Computed properties of AuInPBr (I212121)

This crystal was modelled from CuInPBr (I212121; itself made from CuInSe2 by substitution) by replacing Cu by Au.

The DFT code relaxed the cell in PBEsol, with the DFT code's soft PAW datasets, plane waves to 420 eV, Gaussian smearing of 0.02 eV. That geometry also served for the hybrid HSE03. A copy was also relaxed with the machine-learned potential PET-OMat-S.

Computing times, on virtual CPUs of a shared Intel Xeon (Granite Rapids) server
Method | k-points | One run
PBEsol | 6×6×6 | 3.7 min on 1 CPU
r2SCAN | 6×6×6 | 2.6 min on 2 CPUs
HSE03 | 4×4×4 | 4.6 min on 8 CPUs
PET-OMat-S | n/a | under 1 s on 1 CPU
One run is the wall time to compute the 8-atom cell from scratch, at fixed geometry with those k-points, plus any analysis of its bands, orbitals and charges, which differs between methods.

The formation energy's elemental references include the Br2 molecule and orthorhombic P. In PBEsol, the valence edge lies off the points of symmetry and was only roughly located, which at times puts the hole mass 10% or more off.

Band gap (eV): PBEsol gives 0.77, HSE03 gives 1.43
Formation energy (eV/atom): PBEsol gives −0.250, PET-OMat-S gives −0.321
Volume per atom (Å³): PBEsol gives 29.12, PET-OMat-S gives 30.84
Bulk modulus (GPa): PBEsol gives 32
Harmonic-mean electron mass (m_e): PBEsol gives 0.160
Harmonic-mean hole mass (m_e): PBEsol gives 0.38

In PBEsol the gap is indirect; the valence edge is mainly P p and Au d; the conduction edge is mainly In s and P s.

At 0 K, PBEsol finds no imaginary vibration at the zone centre, though PET-OMat-S finds it unstable, with imaginary vibration at the zone centre (down to 31i cm⁻¹).

data_AuInPBr
_symmetry_space_group_name_H-M 'I212121'
_symmetry_Int_Tables_number 24
_cell_length_a 5.924
_cell_length_b 6.402
_cell_length_c 12.284
_cell_angle_alpha 90
_cell_angle_beta 90
_cell_angle_gamma 90
loop_
_atom_site_label
_atom_site_fract_x
_atom_site_fract_y
_atom_site_fract_z
P1 0.7415 0 0.25
Au1 0 0.25 0.3008
Br1 0.25 0.0347 0
In1 0 0.25 0.8546

In has 2 Br at 2.70 and 2 P at 2.50 Å.